Relaxed structures: HfIn2

One point defect at a time was put into HfIn2: Hf vacancy; Hf interstitial; C interstitial. The perfect cell has 24 atoms. Its lattice was held, and the atoms relaxed.

HfIn2 (P4/mmm), relaxed in r2SCAN:
{"group": "P4/mmm", "cell": {"a": 3.107, "c": 7.292}, "sites": [["Hf", "1a", 0, 0, 0], ["In", "2h", 0.5, 0.5, 0.303]]}

HfIn2 (P4/mmm), relaxed in PBEsol:
{"group": "P4/mmm", "cell": {"a": 3.061, "c": 7.287}, "sites": [["Hf", "1a", 0, 0, 0], ["In", "2h", 0.5, 0.5, 0.3039]]}

HfIn2 (P4/mmm), relaxed in r2SCAN+D3(BJ):
{"group": "P4/mmm", "cell": {"a": 3.082, "c": 7.278}, "sites": [["Hf", "1a", 0, 0, 0], ["In", "2h", 0.5, 0.5, 0.3036]]}

A neutral Hf vacancy in HfIn2 (P4/mmm), 24-atom cell, relaxed in r2SCAN:
{"group": "I4/mmm", "cell": {"a": 8.787, "c": 14.584}, "sites": [["Hf", "2b", 0, 0, 0.5], ["Hf", "4c", 0, 0.5, 0], ["Hf", "8h", 0.2475, 0.2475, 0], ["In", "16n", 0, 0.2475, 0.1496], ["In", "16n", 0, 0.2487, 0.3488]]}

A neutral Hf vacancy in HfIn2 (P4/mmm), 24-atom cell, relaxed in PBEsol:
{"group": "I4/mmm", "cell": {"a": 8.659, "c": 14.574}, "sites": [["Hf", "2b", 0, 0, 0.5], ["Hf", "4c", 0, 0.5, 0], ["Hf", "8h", 0.2472, 0.2472, 0], ["In", "16n", 0, 0.2475, 0.1499], ["In", "16n", 0, 0.2487, 0.3482]]}

A neutral Hf vacancy in HfIn2 (P4/mmm), 24-atom cell, relaxed in r2SCAN+D3(BJ):
{"group": "I4/mmm", "cell": {"a": 8.716, "c": 14.557}, "sites": [["Hf", "2b", 0, 0, 0.5], ["Hf", "4c", 0, 0.5, 0], ["Hf", "8h", 0.2465, 0.2465, 0], ["In", "16n", 0, 0.2474, 0.1501], ["In", "16n", 0, 0.2488, 0.3486]]}

A neutral Hf interstitial in HfIn2 (P4/mmm), 24-atom cell, relaxed in r2SCAN:
{"group": "I4/mmm", "cell": {"a": 8.787, "c": 14.584}, "sites": [["Hf", "2b", 0, 0, 0.5], ["Hf", "4d", 0, 0.5, 0.25], ["Hf", "4e", 0, 0, 0.2616], ["Hf", "8f", 0.25, 0.25, 0.25], ["In", "16n", 0, 0.2408, 0.1], ["In", "16n", 0, 0.2745, 0.3982]]}

A neutral Hf interstitial in HfIn2 (P4/mmm), 24-atom cell, relaxed in PBEsol:
{"group": "I4/mmm", "cell": {"a": 8.659, "c": 14.574}, "sites": [["Hf", "2b", 0, 0, 0.5], ["Hf", "4d", 0, 0.5, 0.25], ["Hf", "4e", 0, 0, 0.2609], ["Hf", "8f", 0.25, 0.25, 0.25], ["In", "16n", 0, 0.2406, 0.0994], ["In", "16n", 0, 0.275, 0.3986]]}

A neutral Hf interstitial in HfIn2 (P4/mmm), 24-atom cell, relaxed in r2SCAN+D3(BJ):
{"group": "I4/mmm", "cell": {"a": 8.716, "c": 14.557}, "sites": [["Hf", "2b", 0, 0, 0.5], ["Hf", "4d", 0, 0.5, 0.25], ["Hf", "4e", 0, 0, 0.2617], ["Hf", "8f", 0.25, 0.25, 0.25], ["In", "16n", 0, 0.2406, 0.0996], ["In", "16n", 0, 0.2751, 0.3987]]}

A neutral C interstitial in HfIn2 (P4/mmm), 24-atom cell, relaxed in r2SCAN:
{"group": "I4/mmm", "cell": {"a": 8.787, "c": 14.584}, "sites": [["C", "2a", 0, 0, 0], ["Hf", "8i", 0, 0.2509, 0], ["Hf", "8j", 0, 0.2474, 0.5], ["In", "4e", 0, 0, 0.1629], ["In", "4e", 0, 0, 0.354], ["In", "8g", 0, 0.5, 0.1527], ["In", "16m", 0.2494, 0.2494, 0.1516]]}

A neutral C interstitial in HfIn2 (P4/mmm), 24-atom cell, relaxed in PBEsol:
{"group": "I4/mmm", "cell": {"a": 8.659, "c": 14.574}, "sites": [["C", "2a", 0, 0, 0], ["Hf", "8i", 0, 0.253, 0], ["Hf", "8j", 0, 0.2467, 0.5], ["In", "4e", 0, 0, 0.1623], ["In", "4e", 0, 0, 0.3527], ["In", "8g", 0, 0.5, 0.1531], ["In", "16m", 0.2496, 0.2496, 0.152]]}

A neutral C interstitial in HfIn2 (P4/mmm), 24-atom cell, relaxed in r2SCAN+D3(BJ):
{"group": "I4/mmm", "cell": {"a": 8.716, "c": 14.557}, "sites": [["C", "2a", 0, 0, 0], ["Hf", "8i", 0, 0.2521, 0], ["Hf", "8j", 0, 0.2472, 0.5], ["In", "4e", 0, 0, 0.1627], ["In", "4e", 0, 0, 0.3533], ["In", "8g", 0, 0.5, 0.1531], ["In", "16m", 0.2495, 0.2495, 0.1519]]}
